Relaxed structures: PdCoGe

One point defect at a time was put into PdCoGe: Ge vacancy (next to 3 Co, 2 Ge and 6 Pd); Co-on-Ge antisite (next to 3 Co, 2 Ge and 6 Pd). The perfect cell has 27 atoms. Its lattice was held, and the atoms relaxed.

PdCoGe (P-62m), spin-polarized, not the ground state, relaxed in r2SCAN:
{"group": "P-62m", "cell": {"a": 6.882, "c": 3.034}, "sites": [["Co", "3f", 0, 0.6153, 0], ["Ge", "1a", 0, 0, 0], ["Ge", "2d", "1/3", "2/3", 0.5], ["Pd", "3g", 0, 0.2868, 0.5]]}

A neutral Ge vacancy (next to 3 Co, 2 Ge and 6 Pd) in PdCoGe (P-62m), 27-atom cell, spin-polarized, not the ground state, relaxed in r2SCAN:
{"group": "P-62m", "cell": {"a": 6.882, "c": 9.101}, "sites": [["Co", "3f", 0, 0.6036, 0], ["Co", "6i", 0, 0.6114, 0.3213], ["Ge", "2d", "1/3", "2/3", 0.5], ["Ge", "2e", 0, 0, 0.3244], ["Ge", "4h", "1/3", "2/3", 0.1673], ["Pd", "3g", 0, 0.2794, 0.5], ["Pd", "6i", 0, 0.271, 0.1552]]}

A neutral Ge vacancy (next to 3 Co, 2 Ge and 6 Pd) in PdCoGe (P-62m), 27-atom cell, spin-polarized, not the ground state, relaxed in PBEsol:
{"group": "P-62m", "cell": {"a": 6.911, "c": 8.579}, "sites": [["Co", "3f", 0, 0.6146, 0], ["Co", "6i", 0, 0.6173, 0.3231], ["Ge", "2d", "1/3", "2/3", 0.5], ["Ge", "2e", 0, 0, 0.3284], ["Ge", "4h", "1/3", "2/3", 0.1677], ["Pd", "3g", 0, 0.2889, 0.5], ["Pd", "6i", 0, 0.2737, 0.156]]}

A neutral Co-on-Ge antisite (next to 3 Co, 2 Ge and 6 Pd) in PdCoGe (P-62m), 27-atom cell, spin-polarized, not the ground state, relaxed in r2SCAN:
{"group": "P-62m", "cell": {"a": 6.882, "c": 9.101}, "sites": [["Co", "1a", 0, 0, 0], ["Co", "3f", 0, 0.6428, 0], ["Co", "6i", 0, 0.6166, 0.3322], ["Ge", "2d", "1/3", "2/3", 0.5], ["Ge", "2e", 0, 0, 0.3194], ["Ge", "4h", "1/3", "2/3", 0.154], ["Pd", "3g", 0, 0.2805, 0.5], ["Pd", "6i", 0, 0.2957, 0.1678]]}

A neutral Co-on-Ge antisite (next to 3 Co, 2 Ge and 6 Pd) in PdCoGe (P-62m), 27-atom cell, spin-polarized, not the ground state, relaxed in PBEsol:
{"group": "P-62m", "cell": {"a": 6.911, "c": 8.579}, "sites": [["Co", "1a", 0, 0, 0], ["Co", "3f", 0, 0.6415, 0], ["Co", "6i", 0, 0.6277, 0.3342], ["Ge", "2d", "1/3", "2/3", 0.5], ["Ge", "2e", 0, 0, 0.3186], ["Ge", "4h", "1/3", "2/3", 0.1747], ["Pd", "3g", 0, 0.2862, 0.5], ["Pd", "6i", 0, 0.2998, 0.1634]]}
